Relaxed structures: CsFeS2

Biaxial strain was applied to CsFeS2 in the (001) plane. Positive strain is tensile. The atoms and the rest of the lattice relaxed, so that the only stress is the imposed one.

CsFeS2 (Immm), spin-polarized, relaxed in PBE (Quantum ESPRESSO):
{"group": "Immm", "cell": {"a": 5.326, "b": 7.22, "c": 12.473}, "sites": [["Cs", "4i", 0, 0, 0.3295], ["Fe", "4e", 0.2489, 0, 0], ["S", "4g", 0, 0.2448, 0], ["S", "4j", 0, 0.5, 0.3575]]}

CsFeS2 (Immm), -3% biaxial strain in the (001) plane, spin-polarized, relaxed in PBE (Quantum ESPRESSO):
{"group": "Immm", "cell": {"a": 5.167, "b": 7.003, "c": 12.789}, "sites": [["Cs", "4i", 0, 0, 0.3316], ["Fe", "4e", 0.2495, 0, 0], ["S", "4g", 0, 0.2533, 0], ["S", "4j", 0, 0.5, 0.3597]]}

CsFeS2 (Immm), -1.5% biaxial strain in the (001) plane, spin-polarized, relaxed in PBE (Quantum ESPRESSO):
{"group": "Immm", "cell": {"a": 5.247, "b": 7.111, "c": 12.628}, "sites": [["Cs", "4i", 0, 0, 0.3308], ["Fe", "4e", 0.2492, 0, 0], ["S", "4g", 0, 0.249, 0], ["S", "4j", 0, 0.5, 0.3586]]}

CsFeS2 (Immm), +1.5% biaxial strain in the (001) plane, spin-polarized, relaxed in PBE (Quantum ESPRESSO):
{"group": "Imm2", "cell": {"a": 7.328, "b": 12.335, "c": 5.407}, "sites": [["Cs", "4d", 0, 0.3276, 0.4999], ["Fe", "2a", 0, 0, 0.2514], ["Fe", "2a", 0, 0, 0.7487], ["S", "4c", 0.2405, 0, 0.5003], ["S", "4d", 0, 0.1434, 0.9998]]}

CsFeS2 (Immm), +3% biaxial strain in the (001) plane, spin-polarized, relaxed in PBE (Quantum ESPRESSO):
{"group": "Immm", "cell": {"a": 5.486, "b": 7.436, "c": 12.196}, "sites": [["Cs", "4i", 0, 0, 0.3259], ["Fe", "4e", 0.2485, 0, 0], ["S", "4g", 0, 0.2364, 0], ["S", "4j", 0, 0.5, 0.3556]]}

CsFeS2 (Immm), +3% biaxial strain in the (001) plane, other dimensions held, spin-polarized, relaxed in PBE (Quantum ESPRESSO):
{"group": "Imm2", "cell": {"a": 7.436, "b": 12.468, "c": 5.486}, "sites": [["Cs", "4d", 0, 0.3253, 0.5001], ["Fe", "2a", 0, 0, 0.2515], ["Fe", "2a", 0, 0, 0.7484], ["S", "4c", 0.2365, 0, 0.4998], ["S", "4d", 0, 0.1417, 0.0001]]}
